W3MnNi2C (Fd-3m)

The starting structure is that of W3Mn3C (Fd-3m), with the Mn on one of its sites replaced by Ni.

Method
VASP relaxed the atoms and the lattice in PBE, with PBE PAW potentials (C, Mn_pv, Ni_pv, W_sv), a 520 eV cutoff, Gaussian smearing of 0.1 eV and 4×4×4 k-points along the computed cell's own vectors. The spins are collinear and spin–orbit coupling is left out, so no moment has an orbital part. An atom's moment is the part within a sphere round it, so the atoms' moments needn't add up to the cell's. In a test, such moments on V to Ni lay typically 0.2 to 0.4 μB from measured ordered moments. In a test, a search of spin orders like the one below ended with antiparallel spins for three in four known antiferromagnets, and with parallel ones for seven in eight ferromagnets.

Computing times, on virtual CPUs of a shared server
Method | k-points | Work | Runs | Total CPU time
PBE (VASP) | 4×4×4 | 1 cell of 28 atoms, relaxed | 7 | 13 h
A total includes any relaxation, mostly from another method's geometry, and further runs for band edges, spin states, other properties or references, whose cells and meshes can differ.

The PBE formation energy is against the pure elements, each relaxed by the same method, and has no fitted corrections. In a test on known compounds, such values lay typically 0.05 eV per atom from measured enthalpies, and over 0.18 in one case of ten. It doesn't show whether the crystal is stable against other compounds.

Structure
The crystal is cubic, Fd-3m (No. 227, origin choice 1), with a = 11.127 Å. These and the sites are of the conventional cell, and the computed one has 28 atoms.

Element | Site | Position | Spin moment in PBE (μB)
C | 16c | 0.1250, 0.1250, 0.1250 | 0.00
Mn | 16d | 0.1250, 0.1250, 0.6250 | 2.14
Ni | 32e | 0.0829, 0.0829, 0.4171 | 0.07
W | 48f | 0, 0, 0.1954 | −0.10

Results
Net spin moment of the 28-atom cell: PBE gives 7.75 μB
Formation energy: PBE gives −0.056 eV/atom
Volume: PBE gives 12.30 Å³ per atom

In PBE the state given has parallel spins, and no gap or one of under 0.1 eV. Its spins started with sizes of 4 μB on Mn and 1.5 μB on Ni. The crystal was first relaxed from a start with parallel spins, and two other patterns of signs were then tried at that geometry. The first state is the one given. The nearest other had antiparallel spins that cancel, and lay 66 meV per atom of Mn above it. An order that wasn't tried may lie lower. The relaxation kept the symmetry of the atoms and their starting spins. Any distortions of under 0.02 Å were then averaged out.